Relaxed structures: AuCoF6

In AuCoF6, a fraction x of the Co atoms was replaced by Fe. Every composition used one cell of 16 atoms with 2 of these sites, and the atoms and the lattice relaxed.

AuCoF6 (P-1), spin-polarized, relaxed in r2SCAN+rVV10 (VASP):
{"group": "P-1", "cell": {"a": 4.854, "b": 4.904, "c": 5.336, "alpha": 65.65, "beta": 88.94, "gamma": 64.92}, "sites": [["Au", "1f", 0.5, 0, 0.5], ["Co", "1a", 0, 0, 0], ["F", "2i", 0.017, 0.6044, 0.2053], ["F", "2i", 0.2611, 0.8149, 0.7539], ["F", "2i", 0.3945, 0.8482, 0.2472]]}

AuCoF6 (P-1), spin-polarized, relaxed in rev-vdW-DF2 (VASP):
{"group": "P-1", "cell": {"a": 4.915, "b": 5.03, "c": 5.406, "alpha": 64.83, "beta": 89.39, "gamma": 65.75}, "sites": [["Au", "1f", 0.5, 0, 0.5], ["Co", "1a", 0, 0, 0], ["F", "2i", 0.0175, 0.6077, 0.2037], ["F", "2i", 0.256, 0.8242, 0.7532], ["F", "2i", 0.3926, 0.8503, 0.2492]]}

Au2FeCoF12 (P-1), spin-polarized, relaxed in rev-vdW-DF2 (VASP):
{"group": "P-1", "cell": {"a": 5.356, "b": 5.622, "c": 7.4, "alpha": 79.16, "beta": 86.52, "gamma": 83.1}, "sites": [["Au", "1b", 0, 0, 0.5], ["Au", "1e", 0.5, 0.5, 0], ["Co", "1h", 0.5, 0.5, 0.5], ["F", "2i", 0.1085, 0.2911, 0.9113], ["F", "2i", 0.1378, 0.0119, 0.2424], ["F", "2i", 0.1608, 0.6623, 0.5791], ["F", "2i", 0.3366, 0.8387, 0.9242], ["F", "2i", 0.3576, 0.4943, 0.2541], ["F", "2i", 0.3977, 0.2097, 0.5845], ["Fe", "1a", 0, 0, 0]]}

AuFeF6 (P-1), spin-polarized, relaxed in r2SCAN+rVV10 (VASP):
{"group": "P-1", "cell": {"a": 4.838, "b": 4.887, "c": 5.43, "alpha": 87.16, "beta": 66.54, "gamma": 63.16}, "sites": [["Au", "1g", 0, 0.5, 0.5], ["F", "2i", 0.1425, 0.6315, 0.7432], ["F", "2i", 0.2054, 0.7099, 0.2259], ["F", "2i", 0.4059, 0.9875, 0.7905], ["Fe", "1a", 0, 0, 0]]}

AuFeF6 (P-1), spin-polarized, relaxed in rev-vdW-DF2 (VASP):
{"group": "P-1", "cell": {"a": 4.952, "b": 5.022, "c": 5.47, "alpha": 64.88, "beta": 88.69, "gamma": 64.33}, "sites": [["Au", "1f", 0.5, 0, 0.5], ["F", "2i", 0.0209, 0.6033, 0.2051], ["F", "2i", 0.2561, 0.8262, 0.765], ["F", "2i", 0.3697, 0.8609, 0.2446], ["Fe", "1a", 0, 0, 0]]}
